Relaxed structures: Ti2MoBi

One point defect at a time was put into Ti2MoBi: Mo-on-Ti antisite; Ti-on-Mo antisite; Bi vacancy. The perfect cell has 32 atoms. Its lattice was held, and the atoms relaxed.

Ti2MoBi (P4/mmm), relaxed in r2SCAN:
{"group": "P4/mmm", "cell": {"a": 3.479, "c": 5.971}, "sites": [["Bi", "1d", 0.5, 0.5, 0.5], ["Mo", "1c", 0.5, 0.5, 0], ["Ti", "2g", 0, 0, 0.2276]]}

A neutral Mo-on-Ti antisite in Ti2MoBi (P4/mmm), 32-atom cell, relaxed in r2SCAN:
{"group": "I4mm", "cell": {"a": 9.839, "c": 11.942}, "sites": [["Bi", "8d", 0, 0.2501, 0.2496], ["Bi", "8d", 0, 0.2501, 0.7503], ["Mo", "2a", 0, 0, 0.1087], ["Mo", "8d", 0, 0.249, 0.9999], ["Mo", "8d", 0, 0.2498, 0.4998], ["Ti", "2a", 0, 0, 0.3851], ["Ti", "2a", 0, 0, 0.6137], ["Ti", "2a", 0, 0, 0.8877], ["Ti", "4b", 0, 0.5, 0.1137], ["Ti", "4b", 0, 0.5, 0.3876], ["Ti", "8c", 0.2496, 0.2496, 0.3861], ["Ti", "8c", 0.2499, 0.2499, 0.1149]]}

A neutral Mo-on-Ti antisite in Ti2MoBi (P4/mmm), 32-atom cell, relaxed in PBEsol:
{"group": "I4mm", "cell": {"a": 9.713, "c": 11.957}, "sites": [["Bi", "8d", 0, 0.2497, 0.2496], ["Bi", "8d", 0, 0.2501, 0.7503], ["Mo", "2a", 0, 0, 0.1074], ["Mo", "8d", 0, 0.2499, 0.5], ["Mo", "8d", 0, 0.25, 0.9996], ["Ti", "2a", 0, 0, 0.3871], ["Ti", "2a", 0, 0, 0.6128], ["Ti", "2a", 0, 0, 0.8887], ["Ti", "4b", 0, 0.5, 0.1127], ["Ti", "4b", 0, 0.5, 0.3885], ["Ti", "8c", 0.2496, 0.2496, 0.3872], ["Ti", "8c", 0.2496, 0.2496, 0.1137]]}

A neutral Ti-on-Mo antisite in Ti2MoBi (P4/mmm), 32-atom cell, relaxed in r2SCAN:
{"group": "I4/mmm", "cell": {"a": 9.839, "c": 11.942}, "sites": [["Bi", "4d", 0, 0.5, 0.25], ["Bi", "4e", 0, 0, 0.247], ["Bi", "8f", 0.25, 0.25, 0.25], ["Mo", "2b", 0, 0, 0.5], ["Mo", "4c", 0, 0.5, 0], ["Mo", "8h", 0.2488, 0.2488, 0], ["Ti", "2a", 0, 0, 0], ["Ti", "16n", 0, 0.2495, 0.3866], ["Ti", "16n", 0, 0.2537, 0.1152]]}

A neutral Ti-on-Mo antisite in Ti2MoBi (P4/mmm), 32-atom cell, relaxed in PBEsol:
{"group": "I4/mmm", "cell": {"a": 9.713, "c": 11.957}, "sites": [["Bi", "4d", 0, 0.5, 0.25], ["Bi", "4e", 0, 0, 0.2472], ["Bi", "8f", 0.25, 0.25, 0.25], ["Mo", "2b", 0, 0, 0.5], ["Mo", "4c", 0, 0.5, 0], ["Mo", "8h", 0.249, 0.249, 0], ["Ti", "2a", 0, 0, 0], ["Ti", "16n", 0, 0.2493, 0.3875], ["Ti", "16n", 0, 0.254, 0.1138]]}

A neutral Bi vacancy in Ti2MoBi (P4/mmm), 32-atom cell, relaxed in r2SCAN:
{"group": "I4/mmm", "cell": {"a": 9.839, "c": 11.942}, "sites": [["Bi", "2a", 0, 0, 0], ["Bi", "4c", 0, 0.5, 0], ["Bi", "8h", 0.24, 0.24, 0.5], ["Mo", "4d", 0, 0.5, 0.25], ["Mo", "4e", 0, 0, 0.2445], ["Mo", "8f", 0.25, 0.25, 0.25], ["Ti", "16n", 0, 0.2366, 0.3593], ["Ti", "16n", 0, 0.252, 0.1321]]}

A neutral Bi vacancy in Ti2MoBi (P4/mmm), 32-atom cell, relaxed in PBEsol:
{"group": "I4/mmm", "cell": {"a": 9.713, "c": 11.957}, "sites": [["Bi", "2a", 0, 0, 0], ["Bi", "4c", 0, 0.5, 0], ["Bi", "8h", 0.2409, 0.2409, 0.5], ["Mo", "4d", 0, 0.5, 0.25], ["Mo", "4e", 0, 0, 0.2443], ["Mo", "8f", 0.25, 0.25, 0.25], ["Ti", "16n", 0, 0.2371, 0.3591], ["Ti", "16n", 0, 0.2517, 0.1332]]}
